Relaxed structures: Pt5NiP

In Pt5NiP, one Ni atom in 4 was replaced by Fe, Cu or Zn. All runs used one cell of 28 atoms, in which the atoms and the lattice relaxed.

Pt5NiP (P4/mmm), not the ground state, relaxed in r2SCAN (doubtful):
{"group": "P4/mmm", "cell": {"a": 3.855, "c": 6.925}, "sites": [["Ni", "1a", 0, 0, 0], ["P", "1d", 0.5, 0.5, 0.5], ["Pt", "1c", 0.5, 0.5, 0], ["Pt", "4i", 0, 0.5, 0.2884]]}

Pt5NiP (P4/mmm), not the ground state, relaxed in HSE12 (doubtful):
{"group": "P4/mmm", "cell": {"a": 3.821, "c": 6.99}, "sites": [["Ni", "1a", 0, 0, 0], ["P", "1d", 0.5, 0.5, 0.5], ["Pt", "1c", 0.5, 0.5, 0], ["Pt", "4i", 0, 0.5, 0.2914]]}

Pt5NiP (P4/mmm), not the ground state, relaxed in HSE06 (doubtful):
{"group": "P4/mmm", "cell": {"a": 3.828, "c": 6.976}, "sites": [["Ni", "1a", 0, 0, 0], ["P", "1d", 0.5, 0.5, 0.5], ["Pt", "1c", 0.5, 0.5, 0], ["Pt", "4i", 0, 0.5, 0.2907]]}

Fe substituting for Ni in Pt5NiP (P4/mmm), 1 in 4, spin-polarized, relaxed in PBEsol (doubtful):
{"group": "I4/mmm", "cell": {"a": 7.717, "c": 13.691}, "sites": [["Fe", "2a", 0, 0, 0], ["Ni", "2b", 0, 0, 0.5], ["Ni", "4c", 0, 0.5, 0], ["P", "8f", 0.25, 0.25, 0.25], ["Pt", "8h", 0.2499, 0.2499, 0], ["Pt", "16n", 0, 0.2496, 0.3561], ["Pt", "16n", 0, 0.2507, 0.1439]]}

Fe substituting for Ni in Pt5NiP (P4/mmm), 1 in 4, spin-polarized, relaxed in r2SCAN (doubtful):
{"group": "I4/mmm", "cell": {"a": 7.779, "c": 13.772}, "sites": [["Fe", "2a", 0, 0, 0], ["Ni", "2b", 0, 0, 0.5], ["Ni", "4c", 0, 0.5, 0], ["P", "8f", 0.25, 0.25, 0.25], ["Pt", "8h", 0.2442, 0.2442, 0], ["Pt", "16n", 0, 0.2492, 0.1473], ["Pt", "16n", 0, 0.2505, 0.3591]]}

Cu substituting for Ni in Pt5NiP (P4/mmm), 1 in 4, spin-polarized, relaxed in PBEsol (doubtful):
{"group": "I4/mmm", "cell": {"a": 7.707, "c": 13.702}, "sites": [["Cu", "2a", 0, 0, 0], ["Ni", "2b", 0, 0, 0.5], ["Ni", "4c", 0, 0.5, 0], ["P", "8f", 0.25, 0.25, 0.25], ["Pt", "8h", 0.2488, 0.2488, 0.5], ["Pt", "16n", 0, 0.2497, 0.356], ["Pt", "16n", 0, 0.2514, 0.1441]]}

Cu substituting for Ni in Pt5NiP (P4/mmm), 1 in 4, spin-polarized, relaxed in r2SCAN (doubtful):
{"group": "I4/mmm", "cell": {"a": 7.737, "c": 13.862}, "sites": [["Cu", "2a", 0, 0, 0], ["Ni", "2b", 0, 0, 0.5], ["Ni", "4c", 0, 0.5, 0], ["P", "8f", 0.25, 0.25, 0.25], ["Pt", "8h", 0.2477, 0.2477, 0.5], ["Pt", "16n", 0, 0.25, 0.1442], ["Pt", "16n", 0, 0.2515, 0.3553]]}

Zn substituting for Ni in Pt5NiP (P4/mmm), 1 in 4, spin-polarized, relaxed in PBEsol (doubtful):
{"group": "I4/mmm", "cell": {"a": 7.724, "c": 13.69}, "sites": [["Ni", "2b", 0, 0, 0.5], ["Ni", "4c", 0, 0.5, 0], ["P", "8f", 0.25, 0.25, 0.25], ["Pt", "8h", 0.2488, 0.2488, 0.5], ["Pt", "16n", 0, 0.249, 0.3563], ["Pt", "16n", 0, 0.2525, 0.1446], ["Zn", "2a", 0, 0, 0]]}

Zn substituting for Ni in Pt5NiP (P4/mmm), 1 in 4, spin-polarized, relaxed in r2SCAN (doubtful):
{"group": "I4/mmm", "cell": {"a": 7.755, "c": 13.835}, "sites": [["Ni", "2b", 0, 0, 0.5], ["Ni", "4c", 0, 0.5, 0], ["P", "8f", 0.25, 0.25, 0.25], ["Pt", "8h", 0.2466, 0.2466, 0], ["Pt", "16n", 0, 0.2496, 0.3582], ["Pt", "16n", 0, 0.2511, 0.1473], ["Zn", "2a", 0, 0, 0]]}
